Relaxed structures: TaNbWSi6

Films of TaNbWSi6 with (100) faces were cut to different thicknesses. Each has the bulk's composition, and bare surfaces. Indices refer to the conventional cell of the ordered crystal (Fmm2). The in-plane lattice was held at the bulk's, and all atoms relaxed.

TaNbWSi6 (Fmm2), relaxed in r2SCAN:
{"group": "Fmm2", "cell": {"a": 4.605, "b": 8.031, "c": 13.785}, "sites": [["Nb", "4a", 0, 0, 0.9997], ["Si", "8c", 0, 0.1668, 0.1665], ["Si", "8c", 0, 0.1668, 0.5014], ["Si", "8c", 0, 0.1672, 0.8321], ["Ta", "4a", 0, 0, 0.3334], ["W", "4a", 0, 0, 0.667]]}

The (100) surface of TaNbWSi6 (Fmm2), 4.6 Å film, relaxed in r2SCAN:
18
Lattice="7.9769 -0.0156 0 -3.9201 6.9472 0 0 0 15.2925" pbc="T T F"
Si -0.772 3.207 6.257
Si 0.882 6.034 6.257
Nb 1.952 3.51 6.421
Si 3.389 1.146 6.453
Si 4.718 3.416 6.453
Si 0.603 1.116 6.578
Ta -1.871 5.748 6.59
Si 3.379 5.86 6.578
W 5.975 1.156 7.098
W 0.027 4.637 8.195
Ta 4.077 2.267 8.702
Si 1.35 2.394 8.714
Si 2.631 4.582 8.714
Si -2.559 4.627 8.839
Si -1.231 6.897 8.839
Nb 7.901 0.029 8.872
Si -1.146 2.568 9.036
Si 1.257 6.673 9.036

The (100) surface of TaNbWSi6 (Fmm2), 4.6 Å film, relaxed in PBEsol:
18
Lattice="7.9549 -0.0001 0 -3.8959 6.9357 0 0 0 15.2925" pbc="T T F"
Si -0.762 3.208 6.277
Si 0.889 6.029 6.277
Si 3.354 1.147 6.455
Si 4.701 3.449 6.455
Nb 1.958 3.51 6.452
Si 0.626 1.12 6.566
Ta -1.85 5.738 6.611
Si 3.389 5.841 6.566
W 5.962 1.167 7.087
W 0.036 4.634 8.206
Ta 4.075 2.271 8.682
Si 1.359 2.373 8.726
Si 2.656 4.588 8.726
Nb 7.883 0.042 8.841
Si -2.572 4.615 8.838
Si -1.224 6.917 8.838
Si -1.141 2.561 9.016
Si 1.268 6.676 9.016

The (100) surface of TaNbWSi6 (Fmm2), 6.9 Å film, relaxed in r2SCAN:
27
Lattice="7.9769 -0.0156 0 -3.9201 6.9472 0 0 0 17.5849" pbc="T T F"
Si 3.466 1.121 6.471
Si 0.535 1.168 6.461
Si -0.65 3.444 6.52
Si 4.777 3.361 6.471
Nb 2.038 3.46 6.473
Ta -1.951 5.795 6.51
Si 0.735 5.812 6.52
Si 3.301 5.894 6.461
W 5.985 1.15 6.717
Si -1.293 2.316 8.792
Ta 3.996 2.314 8.792
Si 1.354 2.361 8.792
Si -2.573 4.646 8.792
W 0.046 4.626 8.792
Si 2.661 4.594 8.792
Nb -3.891 6.93 8.792
Si -1.254 6.9 8.792
Si 1.404 6.925 8.792
W 5.985 1.15 10.868
Si 3.466 1.121 11.114
Si 0.535 1.168 11.124
Si -0.65 3.444 11.065
Si 4.777 3.361 11.114
Nb 2.038 3.46 11.112
Ta -1.951 5.795 11.075
Si 0.735 5.812 11.065
Si 3.301 5.894 11.124

The (100) surface of TaNbWSi6 (Fmm2), 6.9 Å film, relaxed in PBEsol:
27
Lattice="7.9549 -0.0001 0 -3.8959 6.9357 0 0 0 17.5849" pbc="T T F"
Si 3.434 1.127 6.485
Si 0.559 1.17 6.48
Si -0.639 3.445 6.524
Si 4.758 3.39 6.485
Nb 2.043 3.46 6.49
Ta -1.937 5.789 6.519
Si 0.743 5.806 6.524
Si 3.312 5.875 6.48
W 5.97 1.162 6.721
Si -1.281 2.316 8.792
Ta 3.994 2.318 8.792
Si 1.358 2.357 8.792
Si -2.56 4.642 8.792
W 0.057 4.622 8.792
Si 2.669 4.597 8.792
Nb -3.872 6.922 8.792
Si -1.242 6.895 8.792
Si 1.413 6.919 8.792
W 5.97 1.162 10.864
Si 3.434 1.127 11.1
Si 0.559 1.17 11.105
Si -0.639 3.445 11.061
Si 4.758 3.39 11.1
Nb 2.043 3.46 11.095
Ta -1.937 5.789 11.066
Si 0.743 5.806 11.061
Si 3.312 5.875 11.105

The (100) surface of TaNbWSi6 (Fmm2), 9.2 Å film, relaxed in r2SCAN:
36
Lattice="7.9769 -0.0156 0 -3.9201 6.9472 0 0 0 19.8774" pbc="T T F"
Nb 2.018 3.472 6.401
Ta -1.935 5.785 6.446
Si 0.533 1.142 6.453
Si 3.462 1.146 6.455
Si -0.677 3.412 6.515
Si 4.753 3.352 6.455
Si 0.75 5.851 6.515
Si 3.322 5.908 6.453
W 5.981 1.152 6.767
Si 1.339 2.346 8.698
Si -2.573 4.63 8.732
Si 2.668 4.615 8.698
Si -1.24 6.907 8.732
Ta 3.992 2.317 8.798
W 0.049 4.625 8.768
Nb -3.886 6.927 8.811
Si -1.297 2.311 8.852
Si 1.406 6.931 8.852
Si -0.622 3.465 11.025
Si 0.731 5.777 11.025
Si 3.376 1.148 11.146
W 5.997 1.143 11.11
Nb 2.063 3.446 11.066
Si 4.709 3.426 11.146
Ta -1.957 5.798 11.08
Si 0.639 1.149 11.18
Si 3.368 5.811 11.18
W 0.033 4.634 13.111
Ta 4.014 2.304 13.432
Si -1.278 2.385 13.363
Si 1.294 2.442 13.424
Si -2.487 4.627 13.423
Si 2.562 4.608 13.424
Si -1.195 6.834 13.423
Si 1.351 6.878 13.363
Nb 7.966 -0.009 13.477

The (100) surface of TaNbWSi6 (Fmm2), 9.2 Å film, relaxed in PBEsol:
36
Lattice="7.9549 -0.0001 0 -3.8959 6.9357 0 0 0 19.8774" pbc="T T F"
Nb 2.019 3.474 6.425
Si 0.553 1.143 6.472
Si 3.434 1.153 6.47
Si -0.666 3.41 6.527
Si 4.735 3.377 6.47
Ta -1.918 5.778 6.461
Si 0.76 5.846 6.527
Si 3.334 5.894 6.472
W 5.967 1.164 6.767
Si 1.342 2.341 8.715
Si -2.562 4.623 8.742
Si 2.675 4.618 8.715
Si -1.226 6.905 8.742
Ta 3.988 2.322 8.799
W 0.058 4.622 8.778
Nb -3.865 6.917 8.813
Si -1.288 2.308 8.851
Si 1.416 6.928 8.851
Si -0.614 3.46 11.026
Si 0.742 5.776 11.026
Si 3.364 1.156 11.135
W 5.983 1.154 11.099
Nb 2.061 3.45 11.064
Si 4.699 3.437 11.135
Ta -1.938 5.79 11.079
Si 0.646 1.151 11.162
Si 3.372 5.809 11.162
W 0.041 4.631 13.11
Ta 4.008 2.31 13.416
Si -1.27 2.379 13.351
Si 1.304 2.426 13.406
Si -2.492 4.621 13.407
Si 2.583 4.61 13.406
Si -1.19 6.845 13.407
Si 1.363 6.878 13.351
Nb 7.944 0.006 13.452
